Relaxed structures: Pb2SnS3

Films of Pb2SnS3 with (001) faces were cut to different thicknesses. Each has the bulk's composition, and bare surfaces. Indices refer to the conventional cell of the ordered crystal (Immm). On the cubic axes of the simpler crystal in which Sn and Pb aren't told apart, (001) is of the type {110}. The in-plane lattice was held at the bulk's, and all atoms relaxed.

Pb2SnS3 (Immm), relaxed in TPSS (VASP):
{"group": "Immm", "cell": {"a": 4.187, "b": 5.925, "c": 12.564}, "sites": [["Pb", "4i", 0, 0, 0.3326], ["S", "2d", 0, 0.5, 0], ["S", "4j", 0, 0.5, 0.3382], ["Sn", "2a", 0, 0, 0]]}

The (001) surface of Pb2SnS3 (Immm), 6.2 Å film, relaxed in r2SCAN (VASP):
6
Lattice="4.1863 0 0 0 5.9247 0 0 0 17.1594" pbc="T T F"
Pb 4.157 0 6.569
S 4.157 2.962 6.73
S 2.064 0 8.58
Sn 2.064 2.962 8.58
S 4.157 2.962 10.429
Pb 4.157 0 10.59

The (001) surface of Pb2SnS3 (Immm), 6.2 Å film, relaxed in PBEsol (VASP):
6
Lattice="4.1363 0 0 0 5.8531 0 0 0 17.1594" pbc="T T F"
Pb 4.108 0 6.599
S 4.108 2.927 6.742
S 2.04 0 8.58
Sn 2.04 2.927 8.58
S 4.108 2.927 10.418
Pb 4.108 0 10.56

The (001) surface of Pb2SnS3 (Immm), 12.4 Å film, relaxed in r2SCAN (VASP):
12
Lattice="4.1863 0 0 0 5.9247 0 0 0 23.363" pbc="T T F"
Pb 4.157 0 6.226
S 4.157 2.962 6.558
S 2.064 0 7.964
Sn 2.064 2.962 8.227
Pb 4.157 0 10.674
S 4.157 2.962 10.888
S 2.064 0 12.475
Pb 2.064 2.962 12.689
Sn 4.157 0 15.136
S 4.157 2.962 15.399
S 2.064 0 16.805
Pb 2.064 2.962 17.137

The (001) surface of Pb2SnS3 (Immm), 12.4 Å film, relaxed in PBEsol (VASP):
12
Lattice="4.1363 0 0 0 5.8531 0 0 0 23.363" pbc="T T F"
Pb 4.108 0 6.473
S 4.108 2.927 6.682
S 2.04 0 8.244
Sn 2.04 2.927 8.389
Pb 4.108 0 10.72
S 4.108 2.927 10.785
S 2.04 0 12.578
Pb 2.04 2.927 12.643
Sn 4.108 0 14.974
S 4.108 2.927 15.119
S 2.04 0 16.681
Pb 2.04 2.927 16.89

The (001) surface of Pb2SnS3 (Immm), 18.6 Å film, relaxed in r2SCAN (VASP):
18
Lattice="4.1863 0 0 0 5.9247 0 0 0 29.5666" pbc="T T F"
Pb 4.157 0 6.423
S 4.157 2.962 6.553
S 2.064 0 8.225
Sn 2.064 2.962 8.286
S 4.157 2.962 10.631
Pb 4.157 0 10.667
Pb 2.064 2.962 12.635
S 2.064 0 12.691
Sn 4.157 0 14.783
S 4.157 2.962 14.783
S 2.064 0 16.875
Pb 2.064 2.962 16.931
Pb 4.157 0 18.899
S 4.157 2.962 18.935
S 2.064 0 21.342
Sn 2.064 2.962 21.281
S 4.157 2.962 23.014
Pb 4.157 0 23.143

The (001) surface of Pb2SnS3 (Immm), 18.6 Å film, relaxed in PBEsol (VASP):
18
Lattice="4.1363 0 0 0 5.8531 0 0 0 29.5666" pbc="T T F"
Pb 4.108 0 6.58
S 4.108 2.927 6.663
S 2.04 0 8.4
Sn 2.04 2.927 8.42
S 4.108 2.927 10.649
Pb 4.108 0 10.715
S 2.04 0 12.743
Pb 2.04 2.927 12.667
Sn 4.108 0 14.783
S 4.108 2.927 14.783
S 2.04 0 16.824
Pb 2.04 2.927 16.899
Pb 4.108 0 18.852
S 4.108 2.927 18.917
Sn 2.04 2.927 21.146
S 2.04 0 21.167
S 4.108 2.927 22.903
Pb 4.108 0 22.986

The (001) surface of Pb2SnS3 (Immm), 18.6 Å film, relaxed in TPSS (VASP):
18
Lattice="4.1868 0 0 0 5.9249 0 0 0 29.5666" pbc="T T F"
Pb 4.158 0 6.468
S 4.158 2.962 6.558
S 2.064 0 8.299
Sn 2.064 2.962 8.333
S 4.158 2.962 10.614
Pb 4.158 0 10.661
Pb 2.064 2.962 12.645
S 2.064 0 12.706
Sn 4.158 0 14.783
S 4.158 2.962 14.783
S 2.064 0 16.861
Pb 2.064 2.962 16.922
Pb 4.158 0 18.906
S 4.158 2.962 18.953
Sn 2.064 2.962 21.234
S 2.064 0 21.268
S 4.158 2.962 23.009
Pb 4.158 0 23.099
